Orthorhombic PbSi3Ge4 from first principles

The starting structure is that of SiGe (F-43m), with 1/4 of the Si replaced by Pb in one ordered arrangement.

We optimised the atoms and lattice with plane-wave PBE in VASP, keeping the symmetry. We then ran the hybrid B3LYP (PySCF) on the result. For comparison we relaxed it with the machine-learned potential PET-OMat-S+D3(BJ).

Computing times, on virtual CPUs of a shared server
Method | k-points | One run
PBE (VASP) | 7×4×4 | not given
TASK (GPAW) | 7×4×4 | 1.9 min on 2 CPUs
B3LYP (PySCF) | 4×2×2 | not given
PET-OMat-S+D3(BJ) | n/a | under 1 s on 1 CPU
One run is the wall time to compute the 8-atom cell from scratch, at fixed geometry with those k-points, plus any analysis of its bands, orbitals and charges, which differs between methods.

Spin-orbit coupling is left out of the properties listed below, though the crystal holds Pb. A review of the runs doubts the band gap from B3LYP (PySCF), as the k-mesh, or the interpolation on it, may be too coarse.

The crystal is orthorhombic (Amm2). Its primitive cell in extended XYZ format, in Å:
8
Lattice="0 0 -4.0633 5.8347 4.1178 0 5.8347 -4.1178 0" pbc="T T T"
Si 5.853 0 0
Si 8.749 -2.048 -2.032
Si 8.749 2.048 -2.032
Ge 7.379 -1.916 0
Ge 7.379 1.916 0
Ge 9.99 0 -2.032
Ge 4.385 0 -2.032
Pb 0.028 0 0

Si has 4 Ge at 2.39 to 2.54 Å.

Band gap (eV): PBE gives 0.00, B3LYP gives 0.60
Formation energy (eV/atom): PBE gives 0.163, PET-OMat-S+D3(BJ) gives 0.166
Volume per atom (Å³): PBE gives 24.41, PET-OMat-S+D3(BJ) gives 23.62
Bulk modulus (GPa): PBE gives 55, PET-OMat-S+D3(BJ) gives 57
Highest TO phonon at Γ (cm⁻¹): PBE gives 372, PET-OMat-S+D3(BJ) gives 382

It has no band gap in PBE. The tight-binding model GFN1-xTB has no result, as it failed a test of convergence.

At 0 K, PBE finds no imaginary vibration at the zone centre. In PBE it is unstable against its elements.